Relaxed structures: Ir2Ni6GeSi3

In Ir2Ni6GeSi3, every Ge atom was replaced by Ti or Ta. Each began in the structure of Ir2Ni6GeSi3, and the atoms and the lattice relaxed within its symmetry.

Ir2Ni6GeSi3 (Pm), relaxed in r2SCAN:
{"group": "Pm", "cell": {"a": 5.275, "b": 3.712, "c": 7.219, "beta": 90.24}, "sites": [["Ge", "1a", 0.2884, 0, 0.6172], ["Ir", "1a", 0.8295, 0, 0.5616], ["Ir", "1a", 0.9639, 0, 0.1843], ["Ni", "1a", 0.3441, 0, 0.9397], ["Ni", "1a", 0.457, 0, 0.2935], ["Ni", "1b", 0.0419, 0.5, 0.8188], ["Ni", "1b", 0.1697, 0.5, 0.4309], ["Ni", "1b", 0.539, 0.5, 0.7169], ["Ni", "1b", 0.649, 0.5, 0.0615], ["Si", "1a", 0.7644, 0, 0.8848], ["Si", "1b", 0.235, 0.5, 0.1142], ["Si", "1b", 0.718, 0.5, 0.3766]]}

Ir2Ni6TiSi3 (Pm), relaxed in PBEsol:
{"group": "Pm", "cell": {"a": 5.094, "b": 3.759, "c": 7.332, "beta": 90.7}, "sites": [["Ir", "1a", 0.8299, 0, 0.4374], ["Ir", "1a", 0.9602, 0, 0.8062], ["Ni", "1a", 0.3396, 0, 0.0604], ["Ni", "1a", 0.4564, 0, 0.7207], ["Ni", "1b", 0.0722, 0.5, 0.2175], ["Ni", "1b", 0.1525, 0.5, 0.5777], ["Ni", "1b", 0.5674, 0.5, 0.2544], ["Ni", "1b", 0.6473, 0.5, 0.9254], ["Si", "1a", 0.7878, 0, 0.1096], ["Si", "1b", 0.2073, 0.5, 0.8995], ["Si", "1b", 0.6549, 0.5, 0.598], ["Ti", "1a", 0.3245, 0, 0.3934]]}

Ir2Ni6TaSi3 (Pm), relaxed in PBEsol:
{"group": "Pm", "cell": {"a": 5.173, "b": 3.745, "c": 7.409, "beta": 91.94}, "sites": [["Ir", "1a", 0.8238, 0, 0.441], ["Ir", "1a", 0.9597, 0, 0.8105], ["Ni", "1a", 0.3433, 0, 0.0577], ["Ni", "1a", 0.4537, 0, 0.7231], ["Ni", "1b", 0.0717, 0.5, 0.207], ["Ni", "1b", 0.1454, 0.5, 0.5815], ["Ni", "1b", 0.5691, 0.5, 0.2492], ["Ni", "1b", 0.6509, 0.5, 0.9272], ["Si", "1a", 0.7879, 0, 0.11], ["Si", "1b", 0.2158, 0.5, 0.895], ["Si", "1b", 0.6606, 0.5, 0.6059], ["Ta", "1a", 0.3181, 0, 0.3919]]}
